Relaxed structures: Ga2AlP2Sb

Films of Ga2AlP2Sb with (11-20) faces were cut to different thicknesses. Each has the bulk's composition, and bare surfaces. Indices refer to the conventional cell of the ordered crystal (P3m1). The in-plane lattice was held at the bulk's, and all atoms relaxed.

The (11-20) surface of Ga2AlP2Sb (P3m1), 4.1 Å film, relaxed in PBE (VASP):
12
Lattice="10.0018 0 0 0 7.0391 0 0 0 15.0338" pbc="T T F"
Sb 2.373 3.706 5.966
P 8.982 1.294 6.457
P 5.742 6.114 6.454
Ga 0.025 3.283 7.19
Ga 6.808 1.002 7.293
Al 3.576 5.718 7.277
Ga 6.808 4.522 7.741
Al 3.576 2.199 7.757
Ga 0.025 6.802 7.844
P 5.742 2.594 8.58
P 8.982 4.814 8.577
Sb 2.373 0.187 9.068

The (11-20) surface of Ga2AlP2Sb (P3m1), 6.1 Å film, relaxed in PBE (VASP):
18
Lattice="10.0018 0 0 0 7.0391 0 0 0 17.0677" pbc="T T F"
Sb 2.509 3.427 6.013
P 9.04 1.2 6.411
P 5.952 5.886 6.418
Al 3.645 5.692 6.793
Ga 9.981 3.325 6.916
Ga 6.771 0.996 6.968
Sb 2.366 0.194 8.534
Ga 9.664 0.171 8.534
P 5.755 2.53 8.534
Al 3.346 2.685 8.534
Ga 6.581 4.848 8.534
P 9.012 4.833 8.534
Ga 6.771 0.996 10.1
Ga 9.981 3.325 10.152
Al 3.645 5.692 10.274
P 5.952 5.886 10.649
P 9.04 1.2 10.657
Sb 2.509 3.427 11.054

The (11-20) surface of Ga2AlP2Sb (P3m1), 8.1 Å film, relaxed in PBE (VASP):
24
Lattice="10.0018 0 0 0 7.0391 0 0 0 19.1015" pbc="T T F"
Sb 2.463 3.463 5.874
P 9.077 1.176 6.477
P 5.956 5.89 6.45
Al 3.659 5.617 6.861
Ga 0.021 3.29 7.037
Ga 6.831 0.957 7.107
Al 3.421 2.558 8.247
Ga 9.754 0.077 8.496
Ga 6.594 4.783 8.474
Sb 2.433 0.122 8.596
P 5.797 2.475 8.587
P 9.007 4.787 8.597
P 9.007 1.267 10.505
Sb 2.433 3.642 10.506
P 5.797 5.995 10.515
Ga 6.594 1.264 10.628
Ga 9.754 3.596 10.606
Al 3.421 6.078 10.854
Ga 6.831 4.477 11.995
Ga 0.021 6.81 12.064
Al 3.659 2.097 12.24
P 9.077 4.696 12.624
P 5.956 2.371 12.651
Sb 2.463 6.982 13.228
